Relaxed structures: Pb3Ge2Se5

Hydrostatic pressure was applied to Pb3Ge2Se5. The atoms and the lattice relaxed at each pressure.

Pb3Ge2Se5 (R-3m), at 0.5 GPa, relaxed in PBEsol (Quantum ESPRESSO):
{"group": "R-3m", "cell": {"a": 4.131, "c": 51.236}, "sites": [["Ge", "6c", 0, 0, 0.3987], ["Pb", "3a", 0, 0, 0], ["Pb", "6c", 0, 0, 0.2026], ["Se", "3b", 0, 0, 0.5], ["Se", "6c", 0, 0, 0.0946], ["Se", "6c", 0, 0, 0.2971]]}

Pb3Ge2Se5 (R-3m), at 1 GPa, relaxed in PBEsol (Quantum ESPRESSO):
{"group": "R-3m", "cell": {"a": 4.119, "c": 51.104}, "sites": [["Ge", "6c", 0, 0, 0.3987], ["Pb", "3a", 0, 0, 0], ["Pb", "6c", 0, 0, 0.2026], ["Se", "3b", 0, 0, 0.5], ["Se", "6c", 0, 0, 0.0945], ["Se", "6c", 0, 0, 0.2971]]}

Pb3Ge2Se5 (R-3m), at 1.5 GPa, relaxed in PBEsol (Quantum ESPRESSO):
{"group": "R-3m", "cell": {"a": 4.107, "c": 50.998}, "sites": [["Ge", "6c", 0, 0, 0.3987], ["Pb", "3a", 0, 0, 0], ["Pb", "6c", 0, 0, 0.2026], ["Se", "3b", 0, 0, 0.5], ["Se", "6c", 0, 0, 0.0945], ["Se", "6c", 0, 0, 0.2971]]}

Pb3Ge2Se5 (R-3m), at 2 GPa, relaxed in PBEsol (Quantum ESPRESSO):
{"group": "R-3m", "cell": {"a": 4.095, "c": 50.887}, "sites": [["Ge", "6c", 0, 0, 0.3987], ["Pb", "3a", 0, 0, 0], ["Pb", "6c", 0, 0, 0.2026], ["Se", "3b", 0, 0, 0.5], ["Se", "6c", 0, 0, 0.0945], ["Se", "6c", 0, 0, 0.2971]]}
